Relaxed structures: C2H9N4Te4P

Hydrostatic pressure was applied to C2H9N4Te4P. The atoms and the lattice relaxed at each pressure.

C2H9N4Te4P (Cc), relaxed in r2SCAN+D3(BJ):
{"group": "Cc", "cell": {"a": 8.07, "b": 7.953, "c": 20.66, "beta": 91.93}, "sites": [["C", "4a", 0.1482, 0.0516, 0.2902], ["C", "4a", 0.3641, 0.0305, 0.7134], ["H", "4a", 0.112, 0.0478, 0.7012], ["H", "4a", 0.2001, 0.1539, 0.3784], ["H", "4a", 0.2131, 0.4498, 0.4507], ["H", "4a", 0.2777, 0.1502, 0.6303], ["H", "4a", 0.3641, 0.1491, 0.3243], ["H", "4a", 0.3991, 0.1256, 0.0321], ["H", "4a", 0.4221, 0.447, 0.2704], ["H", "4a", 0.4356, 0.4311, 0.8407], ["H", "4a", 0.4908, 0.1275, 0.6397], ["N", "4a", 0.2052, 0.0076, 0.7329], ["N", "4a", 0.2401, 0.1364, 0.3321], ["N", "4a", 0.3764, 0.1102, 0.6583], ["N", "4a", 0.49, 0.4788, 0.801], ["P", "4a", 0.4148, 0.3026, 0.0288], ["Te", "4a", 0.0807, 0.4526, 0.7627], ["Te", "4a", 0.1972, 0.1471, 0.4989], ["Te", "4a", 0.2061, 0.3388, 0.9361], ["Te", "4a", 0.3153, 0.4204, 0.1291]]}

C2H9N4Te4P (Cc), at 2.5 GPa, relaxed in r2SCAN+D3(BJ):
{"group": "Cc", "cell": {"a": 7.47, "b": 7.553, "c": 20.349, "beta": 91.76}, "sites": [["C", "4a", 0.1473, 0.0366, 0.2937], ["C", "4a", 0.3555, 0.0619, 0.7095], ["H", "4a", 0.0832, 0.0715, 0.7048], ["H", "4a", 0.2189, 0.4934, 0.4532], ["H", "4a", 0.2243, 0.1539, 0.3795], ["H", "4a", 0.239, 0.2038, 0.634], ["H", "4a", 0.3887, 0.1353, 0.3196], ["H", "4a", 0.4061, 0.4149, 0.2867], ["H", "4a", 0.4131, 0.0509, 0.0309], ["H", "4a", 0.4301, 0.4355, 0.8519], ["H", "4a", 0.4702, 0.1816, 0.6325], ["N", "4a", 0.1912, 0.0298, 0.7341], ["N", "4a", 0.2565, 0.1294, 0.3313], ["N", "4a", 0.3534, 0.1555, 0.6554], ["N", "4a", 0.4817, 0.4952, 0.8117], ["P", "4a", 0.4299, 0.2368, 0.0241], ["Te", "4a", 0.097, 0.477, 0.7504], ["Te", "4a", 0.2093, 0.2742, 0.9312], ["Te", "4a", 0.2407, 0.2301, 0.4931], ["Te", "4a", 0.3166, 0.3739, 0.1239]]}

C2H9N4Te4P (Cc), at 2.5 GPa, relaxed in rVV10 (doubtful: two programs disagree under rVV10):
{"group": "Cc", "cell": {"a": 7.44, "b": 7.508, "c": 20.836, "beta": 92.52}, "sites": [["C", "4a", 0.151, 0.0741, 0.2941], ["C", "4a", 0.3507, 0.0248, 0.7086], ["H", "4a", 0.0747, 0.0307, 0.7063], ["H", "4a", 0.2122, 0.4974, 0.9408], ["H", "4a", 0.2235, 0.1625, 0.6339], ["H", "4a", 0.2403, 0.1853, 0.3788], ["H", "4a", 0.3989, 0.172, 0.3179], ["H", "4a", 0.406, 0.4499, 0.2916], ["H", "4a", 0.4199, 0.0779, 0.0368], ["H", "4a", 0.4384, 0.3941, 0.854], ["H", "4a", 0.4578, 0.1446, 0.631], ["N", "4a", 0.1876, 0.0083, 0.2348], ["N", "4a", 0.2661, 0.1683, 0.3303], ["N", "4a", 0.3422, 0.1162, 0.6545], ["N", "4a", 0.4859, 0.457, 0.8142], ["P", "4a", 0.4346, 0.2653, 0.0265], ["Te", "4a", 0.1019, 0.4441, 0.7479], ["Te", "4a", 0.2, 0.2661, 0.9329], ["Te", "4a", 0.2494, 0.2033, 0.4928], ["Te", "4a", 0.3117, 0.4111, 0.1238]]}
